Relaxed structures: ThRhAl

In ThRhAl, a fraction x of the Al atoms was replaced by Ga. Every composition used one cell of 9 atoms with 3 of these sites, and the atoms and the lattice relaxed.

Th3Rh3Al2Ga (Amm2), relaxed in PBEsol:
{"group": "Amm2", "cell": {"a": 4.123, "b": 12.249, "c": 7.089}, "sites": [["Al", "4e", 0.5, 0.1149, 0.8844], ["Ga", "2b", 0.5, 0, 0.2323], ["Rh", "2a", 0, 0, 0.992], ["Rh", "4e", 0.5, 0.1684, 0.5035], ["Th", "2a", 0, 0, 0.5781], ["Th", "4d", 0, 0.2075, 0.2108]]}

Th3Rh3AlGa2 (Amm2), relaxed in PBEsol:
{"group": "Amm2", "cell": {"a": 4.102, "b": 12.3, "c": 7.067}, "sites": [["Al", "2a", 0, 0, 0.2299], ["Ga", "4d", 0, 0.1174, 0.8841], ["Rh", "2b", 0.5, 0, 0.0065], ["Rh", "4d", 0, 0.1647, 0.497], ["Th", "2b", 0.5, 0, 0.5863], ["Th", "4e", 0.5, 0.21, 0.2075]]}
